Relaxed structures: CdGa2HfO6

Films of CdGa2HfO6 with (10-10) faces were cut to different thicknesses. Each has the bulk's composition, and bare surfaces. Indices refer to the conventional cell of the ordered crystal (P-3m1). The in-plane lattice was held at the bulk's, and all atoms relaxed.

CdGa2HfO6 (P-3m1), relaxed in HSE06:
{"group": "P-3m1", "cell": {"a": 3.434, "c": 11.52}, "sites": [["Cd", "1a", 0, 0, 0], ["Ga", "2d", "1/3", "2/3", 0.257], ["Hf", "1b", 0, 0, 0.5], ["O", "2c", 0, 0, 0.2959], ["O", "2d", "1/3", "2/3", 0.1032], ["O", "2d", "1/3", "2/3", 0.432]]}

CdGa2HfO6 (P-3m1), relaxed in PBEsol:
{"group": "P-3m1", "cell": {"a": 3.421, "c": 11.555}, "sites": [["Cd", "1a", 0, 0, 0], ["Ga", "2d", "1/3", "2/3", 0.2557], ["Hf", "1b", 0, 0, 0.5], ["O", "2c", 0, 0, 0.2958], ["O", "2d", "1/3", "2/3", 0.1015], ["O", "2d", "1/3", "2/3", 0.4315]]}

CdGa2HfO6 (P-3m1), relaxed in r2SCAN:
{"group": "P-3m1", "cell": {"a": 3.426, "c": 11.558}, "sites": [["Cd", "1a", 0, 0, 0], ["Ga", "2d", "1/3", "2/3", 0.2563], ["Hf", "1b", 0, 0, 0.5], ["O", "2c", 0, 0, 0.2953], ["O", "2d", "1/3", "2/3", 0.1029], ["O", "2d", "1/3", "2/3", 0.4315]]}

The (10-10) surface of CdGa2HfO6 (P-3m1), 5.9 Å film, relaxed in HSE06:
20
Lattice="3.4341 0 0 0 11.5201 0 0 0 17.938" pbc="T T F"
O 0 4.808 6.419
O 0 1.303 6.607
Ga 0 3.018 6.959
O 1.717 7.862 7.397
Cd 1.717 0.179 7.528
Hf 1.717 5.635 7.526
O 1.717 3.372 7.87
Ga 0 8.5 8.061
O 0 10.319 8.162
O 0 6.361 8.393
O 1.717 5.159 9.545
O 1.717 1.201 9.776
Ga 1.717 3.02 9.877
O 0 8.148 10.068
Hf 0 5.885 10.412
Cd 0 11.341 10.41
O 0 3.658 10.541
Ga 1.717 8.502 10.979
O 1.717 10.217 11.331
O 1.717 6.712 11.519

The (10-10) surface of CdGa2HfO6 (P-3m1), 5.9 Å film, relaxed in PBEsol:
20
Lattice="3.4212 0 0 0 11.5549 0 0 0 17.938" pbc="T T F"
O 0 4.818 6.438
O 0 1.291 6.6
Ga 0 3.012 6.974
O 1.711 7.877 7.38
Hf 1.711 5.644 7.535
Cd 1.711 0.197 7.551
O 1.711 3.373 7.883
Ga 0 8.535 8.048
O 0 10.365 8.164
O 0 6.395 8.399
O 1.711 5.16 9.539
O 1.711 1.19 9.774
Ga 1.711 3.019 9.89
O 0 8.182 10.055
Hf 0 5.911 10.403
Cd 0 11.358 10.387
O 0 3.678 10.558
Ga 1.711 8.543 10.964
O 1.711 10.264 11.338
O 1.711 6.737 11.5

The (10-10) surface of CdGa2HfO6 (P-3m1), 5.9 Å film, relaxed in r2SCAN:
20
Lattice="3.4258 0 0 0 11.5575 0 0 0 17.938" pbc="T T F"
O 0 4.822 6.427
O 0 1.307 6.606
Ga 0 3.024 6.965
O 1.713 7.89 7.393
Cd 1.713 0.19 7.544
Hf 1.713 5.654 7.527
O 1.713 3.377 7.874
Ga 0 8.532 8.062
O 0 10.354 8.17
O 0 6.392 8.397
O 1.713 5.166 9.541
O 1.713 1.203 9.768
Ga 1.713 3.025 9.876
O 0 8.18 10.064
Hf 0 5.904 10.411
Cd 0 11.368 10.394
O 0 3.668 10.545
Ga 1.713 8.533 10.973
O 1.713 10.25 11.332
O 1.713 6.736 11.511

The (10-10) surface of CdGa2HfO6 (P-3m1), 8.9 Å film, relaxed in HSE06:
30
Lattice="3.4341 0 0 0 11.5201 0 0 0 20.9007" pbc="T T F"
O 0 4.817 6.407
O 0 1.254 6.484
Ga 0 2.972 6.823
Cd 1.717 0.094 7.439
Hf 1.717 5.607 7.525
O 1.717 7.812 7.483
O 1.717 3.32 7.731
O 0 10.27 8.15
Ga 0 8.462 8.16
O 0 6.321 8.442
O 1.717 1.149 9.55
O 1.717 4.92 9.535
Ga 1.717 2.932 9.724
O 0 8.151 10.256
Cd 0 0 10.45
Hf 0 5.76 10.45
O 0 3.369 10.645
Ga 1.717 8.588 11.177
O 1.717 6.6 11.366
O 1.717 10.371 11.351
O 0 5.199 12.459
Ga 0 3.058 12.74
O 0 1.25 12.751
O 1.717 8.2 13.169
O 1.717 3.708 13.418
Hf 1.717 5.913 13.376
Cd 1.717 11.426 13.462
Ga 0 8.548 14.077
O 0 10.266 14.417
O 0 6.703 14.494

The (10-10) surface of CdGa2HfO6 (P-3m1), 8.9 Å film, relaxed in PBEsol:
30
Lattice="3.4212 0 0 0 11.5549 0 0 0 20.9007" pbc="T T F"
O 0 4.823 6.431
O 0 1.236 6.49
Ga 0 2.963 6.842
Cd 1.711 0.098 7.462
Hf 1.711 5.62 7.539
O 1.711 7.833 7.477
O 1.711 3.322 7.749
Ga 0 8.498 8.162
O 0 10.319 8.174
O 0 6.354 8.45
O 1.711 4.932 9.535
O 1.711 1.137 9.552
Ga 1.711 2.928 9.731
O 0 8.171 10.251
Cd 0 0 10.45
Hf 0 5.777 10.45
O 0 3.384 10.649
Ga 1.711 8.627 11.17
O 1.711 10.418 11.348
O 1.711 6.623 11.366
O 0 5.201 12.45
O 0 1.236 12.726
Ga 0 3.057 12.738
O 1.711 8.233 13.152
O 1.711 3.722 13.424
Hf 1.711 5.935 13.362
Cd 1.711 11.457 13.439
Ga 0 8.592 14.058
O 0 10.319 14.411
O 0 6.732 14.469

The (10-10) surface of CdGa2HfO6 (P-3m1), 8.9 Å film, relaxed in r2SCAN:
30
Lattice="3.4258 0 0 0 11.5575 0 0 0 20.9007" pbc="T T F"
O 0 4.834 6.416
O 0 1.26 6.491
Ga 0 2.981 6.83
Cd 1.713 0.103 7.457
Hf 1.713 5.631 7.53
O 1.713 7.85 7.495
O 1.713 3.329 7.736
Ga 0 8.503 8.179
O 0 10.317 8.179
O 0 6.351 8.448
O 1.713 1.155 9.549
O 1.713 4.931 9.536
Ga 1.713 2.938 9.723
O 0 8.181 10.255
Cd 0 0 10.45
Hf 0 5.779 10.45
O 0 3.376 10.646
Ga 1.713 8.619 11.178
O 1.713 6.626 11.364
O 1.713 10.403 11.351
O 0 5.207 12.453
O 0 1.241 12.721
Ga 0 3.055 12.722
O 1.713 8.228 13.164
O 1.713 3.708 13.406
Hf 1.713 5.927 13.371
Cd 1.713 11.455 13.444
Ga 0 8.576 14.07
O 0 10.298 14.41
O 0 6.723 14.485

The (10-10) surface of CdGa2HfO6 (P-3m1), 11.9 Å film, relaxed in HSE06:
40
Lattice="3.4341 0 0 0 11.5201 0 0 0 23.8635" pbc="T T F"
O 0 1.344 6.334
O 1.717 7.485 6.521
O 0 4.862 6.61
Ga 0 3.006 6.851
Ga 0 8.249 7.016
Cd 1.717 11.469 7.001
O 0 10.001 7.132
Hf 1.717 5.671 7.592
O 1.717 3.328 7.786
O 0 6.82 8.365
O 1.717 0.66 9.19
Ga 1.717 2.436 9.454
O 1.717 5.371 9.602
O 0 2.886 10.18
Cd 0 11.314 10.438
Hf 0 6.252 10.512
O 0 8.258 10.854
O 1.717 10.418 11.512
Ga 1.717 8.64 11.707
O 1.717 6.682 11.799
O 0 4.838 12.065
Ga 0 2.88 12.156
O 0 1.102 12.352
O 1.717 3.262 13.009
Cd 1.717 0.206 13.425
Hf 1.717 5.269 13.352
O 1.717 8.634 13.684
O 0 6.149 14.262
Ga 0 9.084 14.41
O 0 10.86 14.673
O 1.717 4.7 15.499
O 0 8.192 16.077
Hf 0 5.849 16.271
O 1.717 1.519 16.731
Ga 1.717 3.271 16.847
Cd 0 0.051 16.862
Ga 1.717 8.514 17.012
O 0 4.035 17.342
O 1.717 6.658 17.253
O 1.717 10.176 17.529

The (10-10) surface of CdGa2HfO6 (P-3m1), 11.9 Å film, relaxed in PBEsol:
40
Lattice="3.4212 0 0 0 11.5549 0 0 0 23.8635" pbc="T T F"
O 0 1.319 6.353
O 1.711 7.497 6.548
O 0 4.866 6.63
Ga 0 2.992 6.872
Cd 1.711 11.498 7.036
Ga 0 8.275 7.052
O 0 10.038 7.179
Hf 1.711 5.67 7.615
O 1.711 3.334 7.802
O 0 6.824 8.389
O 1.711 0.651 9.204
Ga 1.711 2.438 9.475
O 1.711 5.353 9.618
O 0 2.913 10.195
Cd 0 11.351 10.439
Hf 0 6.263 10.512
O 0 8.28 10.823
O 1.711 10.457 11.514
Ga 1.711 8.667 11.689
O 1.711 6.702 11.794
O 0 4.852 12.07
Ga 0 2.888 12.174
O 0 1.098 12.35
O 1.711 3.275 13.04
Cd 1.711 0.204 13.424
Hf 1.711 5.292 13.352
O 1.711 8.642 13.668
O 0 6.202 14.245
Ga 0 9.117 14.389
O 0 10.904 14.66
O 1.711 4.731 15.474
O 0 8.221 16.061
Hf 0 5.885 16.248
O 1.711 1.517 16.684
Cd 0 0.057 16.828
Ga 1.711 3.28 16.811
Ga 1.711 8.563 16.992
O 1.711 6.689 17.234
O 0 4.058 17.315
O 1.711 10.236 17.511

The (10-10) surface of CdGa2HfO6 (P-3m1), 11.9 Å film, relaxed in r2SCAN:
40
Lattice="3.4258 0 0 0 11.5575 0 0 0 23.8635" pbc="T T F"
O 0 1.34 6.356
O 1.713 7.514 6.549
O 0 4.873 6.624
Ga 0 3.007 6.87
Cd 1.713 11.509 7.036
Ga 0 8.28 7.06
O 0 10.034 7.204
Hf 1.713 5.682 7.606
O 1.713 3.333 7.797
O 0 6.836 8.387
O 1.713 0.67 9.204
Ga 1.713 2.449 9.471
O 1.713 5.363 9.612
O 0 2.91 10.187
Cd 0 11.338 10.432
Hf 0 6.271 10.514
O 0 8.288 10.839
O 1.713 10.45 11.524
Ga 1.713 8.668 11.701
O 1.713 6.707 11.798
O 0 4.85 12.066
Ga 0 2.889 12.163
O 0 1.108 12.34
O 1.713 3.27 13.024
Hf 1.713 5.287 13.35
Cd 1.713 0.219 13.432
O 1.713 8.647 13.676
O 0 6.194 14.252
Ga 0 9.108 14.392
O 0 10.887 14.659
O 1.713 4.721 15.476
O 0 8.224 16.066
Hf 0 5.876 16.258
O 1.713 1.523 16.659
Cd 0 0.049 16.827
Ga 1.713 3.278 16.804
Ga 1.713 8.551 16.993
O 1.713 6.684 17.24
O 0 4.043 17.314
O 1.713 10.218 17.508
